Relaxed structures: Sc3In2AlN6

The amount of Pb in Sc3In2AlN6 was varied, by putting it in place of one In atom (site 2 of 2) in cells of 72, 48 and 24 atoms. In each cell the atoms and the lattice relaxed.

Sc3In2AlN6 (Amm2), relaxed in r2SCAN (our DFT code):
{"group": "Amm2", "cell": {"a": 4.508, "b": 4.513, "c": 13.445}, "sites": [["Al", "2a", 0, 0, 0.3304], ["In", "2a", 0, 0, 0.9988], ["In", "2b", 0.5, 0, 0.4984], ["N", "2a", 0, 0, 0.1785], ["N", "2a", 0, 0, 0.484], ["N", "2a", 0, 0, 0.8292], ["N", "2b", 0.5, 0, 0.0021], ["N", "2b", 0.5, 0, 0.3303], ["N", "2b", 0.5, 0, 0.6706], ["Sc", "2a", 0, 0, 0.6722], ["Sc", "2b", 0.5, 0, 0.1709], ["Sc", "2b", 0.5, 0, 0.8346]]}

Sc3In2AlN6 (Amm2), relaxed in r2SCAN+rVV10 (our DFT code):
{"group": "Amm2", "cell": {"a": 4.499, "b": 4.504, "c": 13.413}, "sites": [["Al", "2a", 0, 0, 0.3304], ["In", "2a", 0, 0, 0.999], ["In", "2b", 0.5, 0, 0.4985], ["N", "2a", 0, 0, 0.1783], ["N", "2a", 0, 0, 0.4845], ["N", "2a", 0, 0, 0.8293], ["N", "2b", 0.5, 0, 0.0022], ["N", "2b", 0.5, 0, 0.3303], ["N", "2b", 0.5, 0, 0.6705], ["Sc", "2a", 0, 0, 0.6717], ["Sc", "2b", 0.5, 0, 0.1707], ["Sc", "2b", 0.5, 0, 0.8346]]}

Sc3In2AlN6 (Amm2), relaxed in PBE0 (VASP):
{"group": "Amm2", "cell": {"a": 4.5, "b": 4.505, "c": 13.42}, "sites": [["Al", "2a", 0, 0, 0.3307], ["In", "2a", 0, 0, 0.9985], ["In", "2b", 0.5, 0, 0.4983], ["N", "2a", 0, 0, 0.1782], ["N", "2a", 0, 0, 0.4847], ["N", "2a", 0, 0, 0.8295], ["N", "2b", 0.5, 0, 0.0022], ["N", "2b", 0.5, 0, 0.3305], ["N", "2b", 0.5, 0, 0.6703], ["Sc", "2a", 0, 0, 0.6718], ["Sc", "2b", 0.5, 0, 0.1707], ["Sc", "2b", 0.5, 0, 0.8347]]}

Pb substituting for In (site 2 of 2) in Sc3In2AlN6 (Amm2), 8.33% Pb, relaxed in r2SCAN (our DFT code) (doubtful: the k-mesh, or the interpolation on it, may be too coarse):
{"group": "Imm2", "cell": {"a": 9.033, "b": 13.574, "c": 13.457}, "sites": [["Al", "4c", 0.2449, 0.5, 0.4219], ["Al", "8e", 0.2499, 0.3318, 0.9198], ["In", "2b", 0, 0.5, 0.2506], ["In", "4c", 0.2499, 0, 0.251], ["In", "4d", 0, 0.1666, 0.2511], ["In", "4d", 0, 0.3344, 0.7514], ["In", "8e", 0.2487, 0.3322, 0.251], ["N", "2a", 0, 0, 0.2475], ["N", "2a", 0, 0, 0.5765], ["N", "2a", 0, 0, 0.9214], ["N", "2b", 0, 0.5, 0.0788], ["N", "2b", 0, 0.5, 0.4197], ["N", "2b", 0, 0.5, 0.748], ["N", "4c", 0.2467, 0.5, 0.2684], ["N", "4c", 0.2494, 0.5, 0.5715], ["N", "4c", 0.2498, 0.5, 0.9197], ["N", "4d", 0, 0.1668, 0.0795], ["N", "4d", 0, 0.1668, 0.419], ["N", "4d", 0, 0.1685, 0.748], ["N", "4d", 0, 0.3332, 0.9195], ["N", "4d", 0, 0.3332, 0.5794], ["N", "4d", 0, 0.3335, 0.248], ["N", "8e", 0.2498, 0.332, 0.4206], ["N", "8e", 0.2499, 0.1664, 0.5719], ["N", "8e", 0.2499, 0.3335, 0.7658], ["Pb", "2a", 0, 0, 0.7521], ["Sc", "2a", 0, 0, 0.0798], ["Sc", "2a", 0, 0, 0.4141], ["Sc", "2b", 0, 0.5, 0.5799], ["Sc", "2b", 0, 0.5, 0.9152], ["Sc", "4c", 0.249, 0.5, 0.0748], ["Sc", "4d", 0, 0.1674, 0.5775], ["Sc", "4d", 0, 0.1682, 0.9178], ["Sc", "4d", 0, 0.3329, 0.416], ["Sc", "4d", 0, 0.3337, 0.0792], ["Sc", "8e", 0.2497, 0.3332, 0.5782]]}

Pb substituting for In (site 2 of 2) in Sc3In2AlN6 (Amm2), 8.33% Pb, relaxed in PBEsol (our DFT code) (doubtful: the k-mesh, or the interpolation on it, may be too coarse):
{"group": "Imm2", "cell": {"a": 8.999, "b": 13.517, "c": 13.411}, "sites": [["Al", "4c", 0.2463, 0, 0.9222], ["Al", "8e", 0.2498, 0.1673, 0.4202], ["In", "2a", 0, 0, 0.7502], ["In", "4c", 0.2499, 0.5, 0.7504], ["In", "4d", 0, 0.1656, 0.2509], ["In", "4d", 0, 0.3334, 0.7508], ["In", "8e", 0.2487, 0.1679, 0.7507], ["N", "2a", 0, 0, 0.2479], ["N", "2a", 0, 0, 0.5781], ["N", "2a", 0, 0, 0.9197], ["N", "2b", 0, 0.5, 0.0766], ["N", "2b", 0, 0.5, 0.4213], ["N", "2b", 0, 0.5, 0.7476], ["N", "4c", 0.2481, 0, 0.7676], ["N", "4c", 0.2495, 0, 0.0724], ["N", "4c", 0.2499, 0, 0.4203], ["N", "4d", 0, 0.1663, 0.7479], ["N", "4d", 0, 0.1668, 0.0786], ["N", "4d", 0, 0.1669, 0.4197], ["N", "4d", 0, 0.3323, 0.2478], ["N", "4d", 0, 0.3332, 0.5787], ["N", "4d", 0, 0.3333, 0.9193], ["N", "8e", 0.2498, 0.1665, 0.2661], ["N", "8e", 0.2499, 0.1669, 0.921], ["N", "8e", 0.2499, 0.3335, 0.0723], ["Pb", "2b", 0, 0.5, 0.2515], ["Sc", "2a", 0, 0, 0.0798], ["Sc", "2a", 0, 0, 0.4152], ["Sc", "2b", 0, 0.5, 0.5799], ["Sc", "2b", 0, 0.5, 0.9142], ["Sc", "4c", 0.2489, 0, 0.5753], ["Sc", "4d", 0, 0.1663, 0.5792], ["Sc", "4d", 0, 0.1667, 0.916], ["Sc", "4d", 0, 0.3317, 0.4178], ["Sc", "4d", 0, 0.3325, 0.0773], ["Sc", "8e", 0.2497, 0.1668, 0.0781]]}

Pb substituting for In (site 2 of 2) in Sc3In2AlN6 (Amm2), 8.33% Pb, relaxed in r2SCAN+rVV10 (our DFT code) (doubtful: the k-mesh, or the interpolation on it, may be too coarse):
{"group": "Imm2", "cell": {"a": 9.015, "b": 13.544, "c": 13.423}, "sites": [["Al", "4c", 0.2452, 0.5, 0.0782], ["Al", "8e", 0.2499, 0.3323, 0.5802], ["In", "2b", 0, 0.5, 0.2495], ["In", "4c", 0.2499, 0, 0.2493], ["In", "4d", 0, 0.1666, 0.249], ["In", "4d", 0, 0.3344, 0.7487], ["In", "8e", 0.2487, 0.3322, 0.2491], ["N", "2a", 0, 0, 0.2524], ["N", "2a", 0, 0, 0.5788], ["N", "2a", 0, 0, 0.9232], ["N", "2b", 0, 0.5, 0.0804], ["N", "2b", 0, 0.5, 0.421], ["N", "2b", 0, 0.5, 0.752], ["N", "4c", 0.247, 0.5, 0.2325], ["N", "4c", 0.2494, 0.5, 0.9282], ["N", "4c", 0.2499, 0.5, 0.5802], ["N", "4d", 0, 0.1668, 0.4204], ["N", "4d", 0, 0.1668, 0.081], ["N", "4d", 0, 0.1684, 0.752], ["N", "4d", 0, 0.3332, 0.5806], ["N", "4d", 0, 0.3333, 0.9205], ["N", "4d", 0, 0.3335, 0.2521], ["N", "8e", 0.2498, 0.3326, 0.0795], ["N", "8e", 0.2499, 0.1665, 0.928], ["N", "8e", 0.2499, 0.3335, 0.7345], ["Pb", "2a", 0, 0, 0.7481], ["Sc", "2a", 0, 0, 0.0859], ["Sc", "2a", 0, 0, 0.42], ["Sc", "2b", 0, 0.5, 0.5847], ["Sc", "2b", 0, 0.5, 0.9199], ["Sc", "4c", 0.249, 0.5, 0.4244], ["Sc", "4d", 0, 0.1675, 0.9223], ["Sc", "4d", 0, 0.1682, 0.5823], ["Sc", "4d", 0, 0.333, 0.0841], ["Sc", "4d", 0, 0.3336, 0.4206], ["Sc", "8e", 0.2497, 0.3332, 0.9214]]}

Pb substituting for In (site 2 of 2) in Sc3In2AlN6 (Amm2), 12.5% Pb, relaxed in r2SCAN (our DFT code):
48
Lattice="-4.5238 2.2586 -6.7521 -4.5238 -2.2586 6.7521 0 6.7981 6.7596" pbc="T T T"
Al -4.532 4.49 -4.457
N -4.529 2.283 -4.444
N -4.525 4.526 -2.405
Sc -4.527 2.261 -2.324
N -6.786 0.048 -0.018
In -4.515 0.011 0.02
In -0.009 0.011 0.02
In -2.262 2.25 0.018
In -6.786 2.278 0.024
In -4.53 4.516 0.017
N -2.262 4.481 -0.033
N -4.523 2.265 0.226
N -4.581 6.797 0.253
Sc -2.262 0.013 2.246
Sc -6.786 4.519 2.221
Sc -6.786 0.015 2.263
N -4.518 0.024 2.308
Al -4.516 2.232 2.295
N -6.786 2.27 2.291
N -2.262 2.266 2.296
Sc -2.262 4.515 2.253
N -4.521 4.551 2.297
N -6.786 6.805 2.305
Al -4.577 6.791 2.321
N -2.262 6.812 2.335
N -4.523 2.267 4.347
N -6.786 -0.004 4.445
Sc -4.521 0.002 4.428
N -2.262 0.004 4.445
Sc -6.786 2.257 4.425
Sc -2.262 2.263 4.447
N -6.786 4.517 4.389
Sc -4.519 4.525 4.39
N -2.262 4.528 4.439
Sc -6.786 6.806 4.445
N -4.533 6.794 4.356
Sc -2.262 6.796 4.46
N -2.262 2.269 6.721
N -2.262 6.801 6.732
In -4.517 2.258 6.769
Pb -6.786 4.536 6.785
In -2.262 4.537 6.765
N -4.525 0.006 6.978
N -4.467 4.539 7.005
N -4.526 2.292 9.049
Al -4.471 4.533 9.073
Sc -4.529 2.266 11.143
N -4.514 4.536 11.109

Pb substituting for In (site 2 of 2) in Sc3In2AlN6 (Amm2), 12.5% Pb, relaxed in PBEsol (our DFT code):
48
Lattice="-4.5033 2.2459 -6.7329 -4.5033 -2.2459 6.7329 0 6.769 6.7434" pbc="T T T"
N -4.508 2.256 -4.425
Al -4.511 4.484 -4.439
N -4.505 4.502 -2.392
Sc -4.506 2.249 -2.316
N -6.755 0.046 -0.019
In -4.495 0.012 0.017
In -0.008 0.012 0.017
In -2.252 2.24 0.015
In -6.755 2.268 0.02
In -4.509 4.497 0.013
N -2.252 4.464 -0.035
N -4.502 2.254 0.225
N -4.556 6.764 0.251
Sc -2.252 0.012 2.239
Sc -6.755 4.504 2.215
Sc -2.252 4.494 2.249
Sc -6.755 0.018 2.257
N -4.499 0.011 2.308
Al -4.496 2.238 2.294
N -6.755 2.263 2.289
N -2.252 2.257 2.295
N -4.5 4.519 2.298
N -6.755 6.774 2.304
Al -4.543 6.774 2.321
N -2.252 6.782 2.335
N -4.502 2.256 4.341
N -6.755 -0.003 4.423
Sc -4.5 0.003 4.417
N -2.252 0.004 4.422
Sc -6.755 2.247 4.413
Sc -2.252 2.253 4.435
N -6.755 4.496 4.373
Sc -4.498 4.506 4.382
N -2.252 4.507 4.418
Sc -6.755 6.775 4.432
N -4.511 6.762 4.355
Sc -2.252 6.765 4.453
In -4.497 2.251 6.746
N -2.252 2.262 6.701
In -2.252 4.518 6.745
N -2.252 6.771 6.715
Pb -6.755 4.518 6.762
N -4.504 0.008 6.958
N -4.45 4.518 6.984
N -4.507 2.274 9.031
Al -4.463 4.528 9.054
Sc -4.509 2.26 11.115
N -4.496 4.517 11.088

Pb substituting for In (site 2 of 2) in Sc3In2AlN6 (Amm2), 12.5% Pb, relaxed in r2SCAN+rVV10 (our DFT code):
48
Lattice="-4.5084 2.268 -6.7188 -4.5084 -2.268 6.7188 0 6.8274 6.7267" pbc="T T T"
N -4.513 2.383 -4.422
Al -4.519 4.401 -4.436
N -4.51 4.556 -2.394
Sc -4.511 2.262 -2.3
N -6.763 0.048 -0.017
In -4.5 0.005 0.016
In -0.008 0.005 0.016
In -6.763 2.287 0.024
In -2.254 2.26 0.019
In -4.515 4.53 0.014
N -2.254 4.503 -0.032
N -4.507 2.284 0.216
N -4.564 6.837 0.231
Sc -2.254 -0.003 2.234
Sc -6.763 4.529 2.21
Sc -2.254 4.528 2.242
Sc -6.763 0.005 2.251
N -4.503 0.115 2.297
Al -4.498 2.133 2.283
N -6.763 2.287 2.276
N -2.254 2.283 2.281
N -4.506 4.684 2.287
Al -4.561 6.707 2.307
N -6.763 6.839 2.291
N -2.254 6.852 2.322
N -4.507 2.288 4.325
N -4.517 6.835 4.341
N -6.763 -0.004 4.427
Sc -4.506 -0.006 4.419
N -2.254 0.002 4.426
Sc -6.763 2.269 4.404
Sc -2.254 2.275 4.424
N -6.763 4.535 4.371
Sc -4.502 4.538 4.388
N -2.254 4.546 4.418
Sc -6.763 6.839 4.427
Sc -2.254 6.829 4.441
In -4.502 2.262 6.733
N -2.254 2.28 6.688
In -2.254 4.556 6.73
N -2.254 6.831 6.702
Pb -6.763 4.555 6.752
N -4.509 0.016 6.935
N -4.453 4.569 6.949
N -4.511 2.416 9.006
Al -4.455 4.439 9.026
Sc -4.515 2.27 11.107
N -4.499 4.567 11.06

Pb substituting for In (site 2 of 2) in Sc3In2AlN6 (Amm2), 12.5% Pb, relaxed in HSE06 (our DFT code) (doubtful: the k-mesh, or the interpolation on it, may be too coarse):
48
Lattice="-4.5064 2.27 -6.6829 -4.5064 -2.27 6.6829 0 6.8148 6.6845" pbc="T T T"
N -4.509 2.372 -4.409
Al -4.514 4.405 -4.409
N -4.507 4.552 -2.379
Sc -4.509 2.265 -2.291
In -4.495 0.009 0.012
In -0.012 0.009 0.012
In -6.76 2.28 0.018
In -2.253 2.261 0.015
In -4.517 4.519 0.014
N -4.506 2.28 0.207
N -4.513 6.827 0.209
Sc -6.76 0.011 2.241
Sc -2.253 -0.001 2.222
Sc -6.76 4.53 2.208
Sc -2.253 4.519 2.235
N -4.504 0.102 2.274
Al -4.499 2.135 2.274
N -6.76 2.274 2.255
N -2.253 2.278 2.256
N -4.507 4.665 2.27
Al -4.545 6.699 2.293
N -6.76 6.822 2.255
N -2.253 6.828 2.27
N -4.506 2.282 4.304
N -4.511 6.826 4.31
N -6.76 0.003 4.408
Sc -4.504 -0.005 4.392
N -2.253 -0.001 4.408
Sc -6.76 2.265 4.382
Sc -2.253 2.271 4.4
N -6.76 4.54 4.393
Sc -4.496 4.534 4.369
N -2.253 4.542 4.401
Sc -6.76 6.834 4.393
Sc -2.253 6.821 4.407
In -4.496 2.249 6.697
N -6.76 2.272 6.658
N -2.253 2.279 6.66
Pb -6.76 4.545 6.71
In -2.253 4.545 6.69
N -6.76 6.818 6.662
N -2.253 6.811 6.657
N -4.507 0.01 6.89
N -4.5 4.557 6.892
N -4.505 2.395 8.953
Al -4.467 4.43 8.975
N -4.502 4.556 10.993
Sc -4.517 2.264 11.052

Pb substituting for In (site 2 of 2) in Sc3In2AlN6 (Amm2), 25% Pb, spin-polarized, relaxed in r2SCAN (our DFT code):
24
Lattice="4.5283 4.5663 -0.0029 -4.5283 4.5663 -0.0029 0 -2.2874 6.7987" pbc="T T T"
In -0.001 -0.005 0.018
In -2.264 2.282 0.01
Pb 2.264 2.284 0.029
In 0.001 4.561 0.015
N -0.059 2.297 0.248
N 0.059 6.863 0.245
N -0.005 0.119 2.311
Al -0.062 2.148 2.33
N -2.264 2.282 2.331
N 2.264 2.291 2.348
Sc -2.264 4.55 2.258
Sc 2.264 4.555 2.27
N 0.005 4.685 2.308
Al 0.062 6.714 2.327
Sc -0.006 -0.01 4.418
N -0.008 2.293 4.38
N -2.264 4.568 4.393
Sc 0.006 4.556 4.415
N 2.264 4.564 4.441
N 0.008 6.86 4.377
Sc -2.264 2.276 4.463
Sc 2.264 2.295 4.453
N -2.264 2.224 6.771
N 2.264 2.334 6.765

Pb substituting for In (site 2 of 2) in Sc3In2AlN6 (Amm2), 25% Pb, spin-polarized, relaxed in PBEsol (our DFT code):
24
Lattice="4.5144 4.5162 -0.0027 -4.5144 4.5162 -0.0027 0 -2.2621 6.7952" pbc="T T T"
In -0.001 -0.001 0.014
In -2.257 2.256 0.008
Pb 2.257 2.258 0.02
In 0.001 4.516 0.011
N -0.056 2.258 0.256
N 0.056 6.774 0.253
N -0.003 0.005 2.315
Al -0.039 2.248 2.334
N -2.257 2.251 2.335
Sc -2.257 4.501 2.256
N 0.003 4.521 2.312
Sc 2.257 4.525 2.268
Al 0.039 6.764 2.331
N 2.257 2.254 2.35
Sc -0.006 -0.001 4.408
N -0.004 2.258 4.385
N -2.257 4.519 4.388
Sc 0.006 4.516 4.405
N 2.257 4.517 4.43
N 0.004 6.774 4.382
Sc -2.257 2.247 4.459
Sc 2.257 2.269 4.454
N -2.257 2.2 6.764
N 2.257 2.307 6.758

Pb substituting for In (site 2 of 2) in Sc3In2AlN6 (Amm2), 25% Pb, spin-polarized, relaxed in r2SCAN+rVV10 (our DFT code):
24
Lattice="4.5196 4.5552 -0.0017 -4.5196 4.5552 -0.0017 0 -2.2803 6.7794" pbc="T T T"
In -2.26 2.277 0.01
Pb 2.26 2.279 0.027
In 0.001 4.55 0.013
In 4.519 4.55 0.013
N -0.058 2.291 0.24
N 0.058 6.846 0.238
N -0.005 0.121 2.304
Al -0.057 2.143 2.323
N -2.26 2.278 2.322
N 2.26 2.289 2.341
Sc -2.26 4.538 2.252
Sc 2.26 4.546 2.265
N 0.005 4.676 2.302
Al 0.057 6.698 2.321
Sc -0.007 -0.01 4.414
N -0.007 2.288 4.371
Sc 2.26 2.289 4.446
Sc 0.007 4.545 4.412
N -2.26 4.555 4.385
N 2.26 4.553 4.434
N 0.007 6.843 4.369
Sc -2.26 2.271 4.453
N 2.26 2.329 6.748
N -2.26 2.221 6.751

Pb substituting for In (site 2 of 2) in Sc3In2AlN6 (Amm2), 25% Pb, spin-polarized, relaxed in PBE0 (VASP):
24
Lattice="4.5123 4.5491 0.0004 -4.5123 4.5491 0.0004 0 -2.2741 6.8019" pbc="T T T"
In -0.001 -0.005 0.023
In -2.256 2.274 0.015
Pb 2.256 2.276 0.039
In 0.001 4.544 0.024
N -0.053 2.287 0.234
N 0.053 6.836 0.234
N -0.004 0.123 2.308
Al -0.056 2.141 2.327
N -2.256 2.28 2.335
N 2.256 2.292 2.35
Sc -2.256 4.534 2.262
Sc 2.256 4.542 2.275
N 0.004 4.672 2.309
Al 0.056 6.691 2.328
Sc -0.005 -0.007 4.426
N -0.006 2.284 4.389
N -2.256 4.546 4.405
Sc 0.005 4.542 4.426
N 2.256 4.546 4.45
N 0.006 6.833 4.389
Sc -2.256 2.271 4.468
Sc 2.256 2.286 4.46
N -2.256 2.23 6.776
N 2.256 2.322 6.775
